Relaxed structures: Y2AuZn7

One point defect at a time was put into Y2AuZn7: Zn vacancy (site 4 of 5); Y vacancy; Zn-on-Y antisite. The perfect cell has 30 atoms. Its lattice was held, and the atoms relaxed.

Y2AuZn7 (P-4m2), relaxed in r2SCAN:
{"group": "P-4m2", "cell": {"a": 4.031, "c": 11.064}, "sites": [["Au", "1a", 0, 0, 0], ["Y", "2g", 0, 0.5, 0.7447], ["Zn", "1b", 0.5, 0.5, 0], ["Zn", "1c", 0.5, 0.5, 0.5], ["Zn", "1d", 0, 0, 0.5], ["Zn", "2g", 0, 0.5, 0.1456], ["Zn", "2g", 0, 0.5, 0.3647]]}

Y2AuZn7 (P-4m2), relaxed in PBEsol:
{"group": "P-4m2", "cell": {"a": 3.981, "c": 11.079}, "sites": [["Au", "1a", 0, 0, 0], ["Y", "2g", 0, 0.5, 0.7457], ["Zn", "1b", 0.5, 0.5, 0], ["Zn", "1c", 0.5, 0.5, 0.5], ["Zn", "1d", 0, 0, 0.5], ["Zn", "2g", 0, 0.5, 0.1462], ["Zn", "2g", 0, 0.5, 0.3634]]}

A neutral Zn vacancy (site 4 of 5) in Y2AuZn7 (P-4m2), 30-atom cell, relaxed in r2SCAN:
29
Lattice="4.0305 4.0305 0 -8.0611 4.0305 0 0 0 11.0636" pbc="T T T"
Au -4.031 4.031 0.013
Zn -6.079 4.045 1.594
Zn -1.982 4.016 1.594
Zn 2.015 4.031 1.626
Y 0 2.015 2.828
Y -4.063 2.053 2.791
Y -3.998 6.008 2.791
Zn -6.064 4.042 4.045
Zn -1.997 4.019 4.045
Zn 2.015 4.031 4.081
Zn 0.003 0.124 5.614
Zn -1.881 2.022 5.616
Zn 1.881 2.008 5.616
Zn -0.003 3.907 5.614
Zn -4.031 4.031 5.551
Zn -2.015 6.046 5.557
Zn 0.06 5.995 7.011
Zn -4.09 6.096 7.011
Y -6.043 4.018 8.22
Y -2.018 4.043 8.22
Y 2.015 4.031 8.225
Zn 0 2.015 9.33
Zn -4.027 2.021 9.441
Zn -4.034 6.04 9.441
Au -0.025 0.026 11.022
Zn -2.002 2.014 11.034
Zn 2.002 2.017 11.034
Au 0.025 4.005 11.022
Zn -2.015 6.046 11.053

A neutral Zn vacancy (site 4 of 5) in Y2AuZn7 (P-4m2), 30-atom cell, relaxed in PBEsol:
29
Lattice="3.9814 3.9814 0 -7.9628 3.9814 0 0 0 11.0788" pbc="T T T"
Au -3.981 3.981 0.023
Zn -6.012 3.996 1.605
Zn -1.95 3.967 1.605
Zn 1.991 3.981 1.633
Y -4.011 2.029 2.788
Y 0 1.991 2.828
Y -3.952 5.933 2.788
Zn -5.995 3.996 4.041
Zn -1.968 3.967 4.041
Zn 1.991 3.981 4.073
Zn 0 0.119 5.636
Zn -1.86 1.995 5.637
Zn 1.86 1.986 5.637
Zn 0 3.863 5.636
Zn -3.981 3.981 5.555
Zn -1.991 5.972 5.564
Zn 0.053 5.931 7.038
Zn -4.035 6.014 7.038
Y -5.971 3.969 8.238
Y -1.992 3.993 8.238
Y 1.991 3.981 8.24
Zn 0 1.991 9.293
Zn -3.979 1.999 9.45
Zn -3.983 5.963 9.45
Au -0.026 0.036 11.027
Zn -1.971 1.99 11.043
Zn 1.971 1.991 11.043
Au 0.026 3.945 11.027
Zn -1.991 5.972 11.073

A neutral Y vacancy in Y2AuZn7 (P-4m2), 30-atom cell, relaxed in r2SCAN:
29
Lattice="4.0305 4.0305 0 -8.0611 4.0305 0 0 0 11.0636" pbc="T T T"
Zn -2.015 6.046 0.035
Au -4.031 4.031 0.062
Zn -1.937 3.979 1.606
Zn 2.015 4.031 1.633
Zn -6.124 4.082 1.606
Y -4.06 2.046 2.819
Y -4.001 6.015 2.819
Zn -1.965 3.985 4.02
Zn 2.015 4.031 4.032
Zn -6.097 4.076 4.02
Zn -4.031 4.031 5.493
Zn -2.015 6.046 5.5
Zn -2.056 2.019 5.556
Zn -0.001 4.073 5.569
Zn -6.005 6.042 5.556
Zn -4.03 8.018 5.569
Zn 0 2.015 7.009
Zn -4.071 2.065 7.056
Zn -3.99 5.996 7.056
Y 2.015 4.031 8.195
Y -6.069 4.036 8.264
Y -1.992 4.025 8.264
Zn 0 2.015 9.447
Zn -4.06 2.064 9.464
Zn -4.001 5.997 9.464
Zn -2.017 2.015 11.018
Au 3.995 4.006 11.026
Au 0.036 4.055 11.026
Zn -6.044 6.046 11.018

A neutral Y vacancy in Y2AuZn7 (P-4m2), 30-atom cell, relaxed in PBEsol:
29
Lattice="3.9814 3.9814 0 -7.9628 3.9814 0 0 0 11.0788" pbc="T T T"
Au -3.981 3.981 0.088
Zn -1.991 5.972 0.051
Zn -1.892 3.918 1.622
Zn -6.071 4.045 1.622
Zn 1.991 3.981 1.636
Y -4.014 2.031 2.814
Y -3.949 5.932 2.814
Zn -1.923 3.924 4.014
Zn -6.04 4.038 4.014
Zn 1.991 3.981 4.013
Zn -3.981 3.981 5.482
Zn -1.991 5.972 5.497
Zn -2.032 1.987 5.57
Zn 0.009 4.028 5.586
Zn -5.931 5.975 5.57
Zn -3.991 7.916 5.586
Zn 0 1.991 7.033
Zn -4.026 2.051 7.079
Zn -3.937 5.912 7.079
Y 1.991 3.981 8.226
Y -6.003 3.988 8.28
Y -1.96 3.975 8.28
Zn 0 1.991 9.448
Zn -4.018 2.057 9.469
Zn -3.945 5.905 9.469
Zn -1.991 1.995 11.022
Au 3.944 3.95 11.028
Au 0.038 4.013 11.028
Zn -5.972 5.968 11.022

A neutral Zn-on-Y antisite in Y2AuZn7 (P-4m2), 30-atom cell, relaxed in r2SCAN:
30
Lattice="4.0305 4.0305 0 -8.0611 4.0305 0 0 0 11.0636" pbc="T T T"
Au -4.031 4.031 0.043
Zn -2.015 6.046 0.017
Zn -1.925 3.971 1.565
Zn 2.015 4.031 1.585
Zn -6.136 4.091 1.565
Y -4.056 2.047 2.771
Y -4.006 6.014 2.771
Zn 0 2.015 3.938
Zn -1.942 3.963 3.982
Zn 2.015 4.031 3.991
Zn -6.119 4.098 3.982
Zn -4.031 4.031 5.421
Zn -2.015 6.046 5.426
Zn -2.112 2.003 5.566
Zn 0.014 4.127 5.572
Zn -5.949 6.058 5.566
Zn -4.044 7.964 5.572
Zn 0 2.015 6.968
Zn -4.105 2.092 7.022
Zn -3.956 5.969 7.022
Y -6.07 4.047 8.209
Y -1.991 4.014 8.209
Y 2.015 4.031 8.151
Zn 0 2.015 9.404
Zn -4.082 2.084 9.422
Zn -3.979 5.978 9.422
Zn -2.03 2.016 10.958
Au 3.991 3.999 10.969
Au 0.04 4.062 10.969
Zn -6.031 6.046 10.958

A neutral Zn-on-Y antisite in Y2AuZn7 (P-4m2), 30-atom cell, relaxed in PBEsol:
30
Lattice="3.9814 3.9814 0 -7.9628 3.9814 0 0 0 11.0788" pbc="T T T"
Zn -1.991 5.972 0.039
Au -3.981 3.981 0.09
Zn -1.867 3.899 1.586
Zn 1.991 3.981 1.596
Zn -6.096 4.064 1.586
Y -3.998 2.023 2.772
Y -3.965 5.94 2.772
Zn 0 1.991 3.788
Zn -1.909 3.916 3.979
Zn -6.054 4.047 3.979
Zn 1.991 3.981 3.989
Zn -3.981 3.981 5.409
Zn -1.991 5.972 5.429
Zn -2.07 1.982 5.58
Zn 0.016 4.067 5.592
Zn -5.892 5.981 5.58
Zn -3.997 7.877 5.592
Zn 0 1.991 7
Zn -4.057 2.084 7.046
Zn -3.905 5.879 7.046
Y -6.014 3.996 8.235
Y -1.949 3.967 8.235
Y 1.991 3.981 8.18
Zn 0 1.991 9.412
Zn -4.034 2.086 9.433
Zn -3.929 5.877 9.433
Zn -1.999 1.993 10.97
Au 3.936 3.938 10.971
Au 0.046 4.025 10.971
Zn -5.964 5.97 10.97
